Tetragonal Mn2Fe3Rh2Ni3 from first principles

This crystal was modelled from Mn2Fe3Co2Ni3 (P4/mmm; itself made from NiFe by substitution) by replacing Co by Rh.

The DFT code relaxed the cell in PBEsol, with the DFT code's soft PAW datasets, plane waves to 420 eV, Gaussian smearing of 0.1 eV. That geometry also served for the hybrid HISS. A copy was also relaxed with the machine-learned potential PET-OMat-S.

Computing times, on virtual CPUs of a shared AMD EPYC server
Method | k-points | One run
PBEsol | 14×14×2 | 89 s on 1 CPU
HISS | 13×13×2 | 54 s on 16 CPUs
PET-OMat-S | n/a | under 1 s on 1 CPU
PBEsol+DMFT (w2dynamics) | 16×16×2 | not given
One run is the wall time to compute the 10-atom cell from scratch, at fixed geometry with those k-points, plus any analysis of its bands, orbitals and charges, which differs between methods. DMFT's k-points and times are for primitive cells, which can have fewer atoms, and one run covers its bands and all the iterations of its loop.

The formation energy's elemental references include antiferromagnetic fcc Mn. HISS tends to make a metal's bands too wide and its moments too large, so a GGA is often nearer to measurement. HISS is a doubly range-separated hybrid on PBE, with exact exchange only at middle range. The density of states is a broadened average over interpolated bands, and can be 20% or more from the value at the Fermi level itself. Bulk Mn2Fe3Rh2Ni3 was computed with parallel spins. At its relaxed geometry under PBEsol, the lower of two antiparallel starts ends within 15 meV per magnetic atom, so the true order is left open.

Tetragonal, P4/mmm (No. 123), with a = 2.544 Å, c = 17.616 Å
Mn 2g (0, 0, 0.1944)
Fe 2g (0, 0, 0.4032), 1a (0, 0, 0)
Rh 2h (1/2, 1/2, 0.2947)
Ni 2h (1/2, 1/2, 0.0977), 1d (1/2, 1/2, 1/2)

Property | Method and value
Formation energy (eV/atom) | PBEsol gives 0.009, PET-OMat-S gives −0.018
Spin moment per atom (μB) | PBEsol gives 1.17, HISS gives 2.04
Volume per atom (Å³) | PBEsol gives 11.40, PET-OMat-S gives 11.96
Bulk modulus (GPa) | PET-OMat-S gives 96
Density of states at E_F (states/eV per atom) | PBEsol gives 1.09, HISS gives 0.39
Highest phonon at Γ (cm⁻¹) | PBEsol gives 288, PET-OMat-S gives 271

It has no band gap in PBEsol. It has none in HISS either. r2SCAN in a DFT program has no result, as it relaxes the parent to another structure. The hybrid HSE06 in a DFT program has no result, as its electronic state failed the program's own checks. Dynamical mean-field theory (PBEsol+DMFT in w2dynamics; U = 6.6 eV and J = 0.82 eV on Fe d; U = 6 eV and J = 0.76 eV on Mn d; U = 8.5 eV and J = 0.93 eV on Ni d; U = 4.5 eV and J = 0.67 eV on Rh d) describes the paramagnet at 600 K. Such results depend on U and J. The paramagnet is a bad metal, in which d electrons of Mn and Fe scatter too strongly to form quasiparticles, so it has no mass enhancement. It has unscreened d moments of up to 2.3 μB.

At 0 K, PBEsol finds no imaginary vibration at the zone centre.